Relaxed structures: MgHf

One point defect at a time was put into MgHf: Mg vacancy; Hf vacancy. The perfect cell has 32 atoms. Its lattice was held, and the atoms relaxed.

MgHf (R-3m), relaxed in r2SCAN (VASP):
{"group": "R-3m", "cell": {"a": 3.054, "c": 16.204}, "sites": [["Hf", "3a", 0, 0, 0], ["Mg", "3b", 0, 0, 0.5]]}

MgHf (R-3m), relaxed in PBEsol (VASP):
{"group": "R-3m", "cell": {"a": 3.018, "c": 16.17}, "sites": [["Hf", "3a", 0, 0, 0], ["Mg", "3b", 0, 0, 0.5]]}

A neutral Mg vacancy in MgHf (R-3m), 32-atom cell, relaxed in r2SCAN (VASP):
{"group": "R-3m", "cell": {"a": 12.215, "c": 16.204}, "sites": [["Hf", "3a", 0, 0, 0], ["Hf", "9e", 0, 0.5, 0], ["Hf", "18f", 0, 0.252, 0], ["Hf", "18h", 0.0836, 0.1672, 0.6663], ["Mg", "9d", 0, 0.5, 0.5], ["Mg", "18g", 0, 0.245, 0.5], ["Mg", "18h", 0.0839, 0.1678, 0.1669]]}

A neutral Mg vacancy in MgHf (R-3m), 32-atom cell, relaxed in PBEsol (VASP):
{"group": "R-3m", "cell": {"a": 12.07, "c": 16.17}, "sites": [["Hf", "3a", 0, 0, 0], ["Hf", "9e", 0, 0.5, 0], ["Hf", "18f", 0, 0.2518, 0], ["Hf", "18h", 0.0836, 0.1672, 0.667], ["Mg", "9d", 0, 0.5, 0.5], ["Mg", "18g", 0, 0.2436, 0.5], ["Mg", "18h", 0.084, 0.1681, 0.1668]]}

A neutral Hf vacancy in MgHf (R-3m), 32-atom cell, relaxed in r2SCAN (VASP):
{"group": "R-3m", "cell": {"a": 12.215, "c": 16.204}, "sites": [["Hf", "9e", 0, 0.5, 0], ["Hf", "18f", 0, 0.2549, 0], ["Hf", "18h", 0.0857, 0.1715, 0.6682], ["Mg", "3b", 0, 0, 0.5], ["Mg", "9d", 0, 0.5, 0.5], ["Mg", "18g", 0, 0.2507, 0.5], ["Mg", "18h", 0.0827, 0.1655, 0.1644]]}

A neutral Hf vacancy in MgHf (R-3m), 32-atom cell, relaxed in PBEsol (VASP):
{"group": "R-3m", "cell": {"a": 12.07, "c": 16.17}, "sites": [["Hf", "9e", 0, 0.5, 0], ["Hf", "18f", 0, 0.2546, 0], ["Hf", "18h", 0.0852, 0.1705, 0.6683], ["Mg", "3b", 0, 0, 0.5], ["Mg", "9d", 0, 0.5, 0.5], ["Mg", "18g", 0, 0.2504, 0.5], ["Mg", "18h", 0.083, 0.166, 0.1641]]}
